Relaxed structures: AgCuBr2

Biaxial strain was applied to AgCuBr2 in the (0001) plane. Positive strain is tensile. Indices refer to the conventional cell of the ordered crystal (P3m1). The atoms and the rest of the lattice relaxed, so that the only stress is the imposed one.

AgCuBr2 (P3m1), +0.5% biaxial strain in the (0001) plane, relaxed in PBE (VASP):
{"group": "P3m1", "cell": {"a": 4.194, "c": 7.119}, "sites": [["Ag", "1b", "1/3", "2/3", 0.8581], ["Br", "1a", 0, 0, 0.0321], ["Br", "1b", "1/3", "2/3", 0.481], ["Cu", "1a", 0, 0, 0.3788]]}

AgCuBr2 (P3m1), +1% biaxial strain in the (0001) plane, relaxed in PBE (VASP):
{"group": "P3m1", "cell": {"a": 4.215, "c": 7.086}, "sites": [["Ag", "1b", "1/3", "2/3", 0.8594], ["Br", "1a", 0, 0, 0.0309], ["Br", "1b", "1/3", "2/3", 0.4799], ["Cu", "1a", 0, 0, 0.3797]]}

AgCuBr2 (P3m1), +1.5% biaxial strain in the (0001) plane, relaxed in PBE (VASP):
{"group": "P3m1", "cell": {"a": 4.236, "c": 7.053}, "sites": [["Ag", "1b", "1/3", "2/3", 0.8608], ["Br", "1a", 0, 0, 0.0297], ["Br", "1b", "1/3", "2/3", 0.479], ["Cu", "1a", 0, 0, 0.3806]]}

AgCuBr2 (P3m1), +1.5% biaxial strain in the (0001) plane, other dimensions held, relaxed in PBE (VASP):
{"group": "P3m1", "cell": {"a": 4.236, "c": 7.154}, "sites": [["Ag", "1b", "1/3", "2/3", 0.8599], ["Br", "1a", 0, 0, 0.0313], ["Br", "1b", "1/3", "2/3", 0.4809], ["Cu", "1a", 0, 0, 0.3779]]}
